Relaxed structures: SnBiSbTe4

In a sheet of SnBiSbTe4, a fraction x of the Sn atoms was replaced by Ge. Every composition used one cell of 14 atoms with 2 of these sites, and the atoms and the in-plane lattice relaxed.

A sheet of SnGeBi2Sb2Te8, relaxed in PBE (VASP):
14
Lattice="0 7.598 0 -4.3723 0 0 0 0 24.1295" pbc="T T F"
Te -2.186 3.831 6.542
Te 0 7.553 6.489
Bi -2.186 1.251 8.202
Bi 0 5.067 8.306
Te 0 2.457 10.328
Te -2.186 6.416 10.403
Sn -2.186 3.805 12.115
Ge 0 7.57 12.224
Te -2.186 1.188 13.923
Te 0 5.157 13.977
Sb -2.186 6.356 15.936
Sb 0 2.509 15.961
Te 0 0.046 17.62
Te -2.186 3.779 17.59

A sheet of GeBiSbTe4, relaxed in PBE (VASP):
14
Lattice="0 7.5132 0 -4.3319 0 0 0 0 24.022" pbc="T T F"
Te -2.166 3.751 6.516
Te 0 7.508 6.516
Bi -2.166 1.25 8.281
Bi 0 5.006 8.281
Te 0 2.504 10.418
Te -2.166 6.26 10.418
Ge 0 0 12.111
Ge -2.166 3.757 12.111
Te -2.166 1.254 13.797
Te 0 5.011 13.797
Sb 0 2.505 15.811
Sb -2.166 6.261 15.811
Te 0 0.006 17.494
Te -2.166 3.762 17.494
